Relaxed structures: Nb2MoAl9

One point defect at a time was put into Nb2MoAl9: Nb-on-Al antisite (site 3 of 5); Mo-on-Al antisite (site 3 of 5). The perfect cell has 36 atoms. Its lattice was held, and the atoms relaxed.

Nb2MoAl9 (C2/m), spin-polarized, relaxed in r2SCAN:
{"group": "C2/m", "cell": {"a": 9.283, "b": 3.873, "c": 11.315, "beta": 113.99}, "sites": [["Al", "2b", 0, 0.5, 0], ["Al", "4i", 0.0019, 0.5, 0.6605], ["Al", "4i", 0.2491, 0, 0.4179], ["Al", "4i", 0.2499, 0.5, 0.2527], ["Al", "4i", 0.2499, 0, 0.0846], ["Mo", "2c", 0, 0, 0.5], ["Nb", "4i", 0.0004, 0, 0.1702]]}

Nb2MoAl9 (C2/m), spin-polarized, relaxed in PBEsol:
{"group": "C2/m", "cell": {"a": 9.279, "b": 3.854, "c": 11.302, "beta": 113.99}, "sites": [["Al", "2b", 0, 0.5, 0], ["Al", "4i", 0.0016, 0.5, 0.6612], ["Al", "4i", 0.2487, 0, 0.4177], ["Al", "4i", 0.2497, 0.5, 0.2523], ["Al", "4i", 0.25, 0, 0.0846], ["Mo", "2c", 0, 0, 0.5], ["Nb", "4i", 0.0006, 0, 0.1702]]}

A neutral Nb-on-Al antisite (site 3 of 5) in Nb2MoAl9 (C2/m), 36-atom cell, spin-polarized, relaxed in r2SCAN:
36
Lattice="4.6417 5.8093 0.0069 -4.6417 5.8093 -0.0069 -4.6156 0 10.3309" pbc="T T T"
Al -0.012 1.934 0.017
Al -0.012 9.685 0.017
Al 1.925 3.875 0.893
Al -2.701 5.809 0.872
Al 1.925 7.743 0.893
Nb -0.774 3.868 1.766
Nb -5.42 5.809 1.763
Nb -0.774 7.75 1.766
Al -3.49 3.884 2.611
Al 1.166 5.809 2.608
Al -3.49 7.735 2.611
Al -1.594 1.963 3.511
Al -1.557 5.809 3.465
Al -1.594 9.656 3.511
Al 0.401 3.88 4.316
Al -4.261 5.809 4.336
Al 0.401 7.739 4.316
Mo -2.288 3.957 5.147
Mo 2.334 5.809 5.138
Mo -2.288 7.661 5.147
Al -4.985 3.827 5.989
Al -0.352 5.809 6.009
Al -4.985 7.791 5.989
Al -2.988 1.962 6.811
Al -2.988 9.656 6.811
Al -3.086 5.809 6.863
Al -1.137 3.897 7.713
Nb -5.794 5.809 7.671
Al -1.137 7.721 7.713
Nb -3.853 3.865 8.59
Nb -8.468 5.809 8.584
Nb -3.853 7.754 8.59
Al -6.56 3.838 9.472
Al -1.9 5.809 9.487
Al -6.56 7.781 9.472
Al -4.663 5.809 10.315

A neutral Nb-on-Al antisite (site 3 of 5) in Nb2MoAl9 (C2/m), 36-atom cell, spin-polarized, relaxed in PBEsol:
36
Lattice="4.6394 5.7809 0.0077 -4.6394 5.7809 -0.0077 -4.6115 0 10.3184" pbc="T T T"
Al -0.012 1.922 0.017
Al -0.012 9.64 0.017
Al 1.925 3.855 0.889
Al -2.699 5.781 0.872
Al 1.925 7.707 0.889
Nb -0.769 3.849 1.759
Nb -5.416 5.781 1.761
Nb -0.769 7.713 1.759
Al -3.485 3.864 2.606
Al 1.17 5.781 2.601
Al -3.485 7.697 2.606
Al -1.545 5.781 3.45
Al -1.586 1.954 3.498
Al -1.586 9.608 3.498
Al 0.401 3.862 4.31
Al -4.255 5.781 4.325
Al 0.401 7.7 4.31
Mo -2.285 3.952 5.139
Mo 2.339 5.781 5.131
Mo -2.285 7.61 5.139
Al -4.979 3.814 5.99
Al -0.347 5.781 6.005
Al -4.979 7.748 5.99
Al -2.989 1.951 6.817
Al -2.989 9.611 6.817
Al -3.099 5.781 6.861
Al -1.139 3.883 7.706
Nb -5.796 5.781 7.664
Al -1.139 7.679 7.706
Nb -3.856 3.844 8.585
Nb -8.465 5.781 8.578
Nb -3.856 7.717 8.585
Al -6.555 3.823 9.455
Al -1.903 5.781 9.479
Al -6.555 7.739 9.455
Al -4.665 5.781 10.294

A neutral Mo-on-Al antisite (site 3 of 5) in Nb2MoAl9 (C2/m), 36-atom cell, spin-polarized, relaxed in r2SCAN:
36
Lattice="4.6417 5.8093 0.0069 -4.6417 5.8093 -0.0069 -4.6156 0 10.3309" pbc="T T T"
Al 0 1.941 0.015
Al 0 9.678 0.015
Al 1.933 3.863 0.877
Al -2.7 5.809 0.887
Al 1.933 7.756 0.877
Nb -0.764 3.876 1.762
Nb -5.412 5.809 1.762
Nb -0.764 7.742 1.762
Al -3.483 3.878 2.613
Al 1.171 5.809 2.589
Al -3.483 7.741 2.613
Al -1.591 1.968 3.505
Al -1.536 5.809 3.467
Al -1.591 9.651 3.505
Al 0.405 3.877 4.329
Al -4.254 5.809 4.323
Al 0.405 7.741 4.329
Mo -6.93 5.809 5.134
Mo -2.29 3.974 5.157
Mo -2.29 7.645 5.157
Al -4.994 3.85 6.034
Al -0.351 5.809 6.023
Al -4.994 7.769 6.034
Al -2.979 1.974 6.84
Al -2.979 9.645 6.84
Al -3.191 5.809 6.867
Mo -5.889 5.809 7.616
Al -1.131 3.917 7.723
Al -1.131 7.702 7.723
Nb -3.831 3.854 8.6
Nb -8.454 5.809 8.598
Nb -3.831 7.765 8.6
Al -6.532 3.859 9.431
Al -6.532 7.76 9.431
Al -1.908 5.809 9.493
Al -4.728 5.809 10.235

A neutral Mo-on-Al antisite (site 3 of 5) in Nb2MoAl9 (C2/m), 36-atom cell, spin-polarized, relaxed in PBEsol:
36
Lattice="4.6394 5.7809 0.0077 -4.6394 5.7809 -0.0077 -4.6115 0 10.3184" pbc="T T T"
Al -0.001 1.931 0.015
Al -0.001 9.631 0.015
Al 1.932 3.843 0.873
Al -2.698 5.781 0.889
Al 1.932 7.719 0.873
Nb -0.761 3.858 1.757
Nb -5.408 5.781 1.758
Nb -0.761 7.703 1.757
Al -3.479 3.857 2.607
Al 1.173 5.781 2.583
Al -3.479 7.705 2.607
Al -1.581 1.957 3.495
Al -1.53 5.781 3.463
Al -1.581 9.605 3.495
Al 0.408 3.858 4.324
Al -4.247 5.781 4.312
Al 0.408 7.704 4.324
Mo -2.289 3.949 5.15
Mo -6.915 5.781 5.13
Mo -2.289 7.613 5.15
Al -4.992 3.834 6.033
Al -0.35 5.781 6.018
Al -4.992 7.728 6.033
Al -2.98 1.958 6.842
Al -2.98 9.604 6.842
Al -3.192 5.781 6.86
Mo -5.894 5.781 7.606
Al -1.132 3.899 7.716
Al -1.132 7.663 7.716
Nb -3.833 3.834 8.59
Nb -8.451 5.781 8.594
Nb -3.833 7.728 8.59
Al -6.527 3.846 9.416
Al -6.527 7.716 9.416
Al -1.911 5.781 9.482
Al -4.724 5.781 10.218
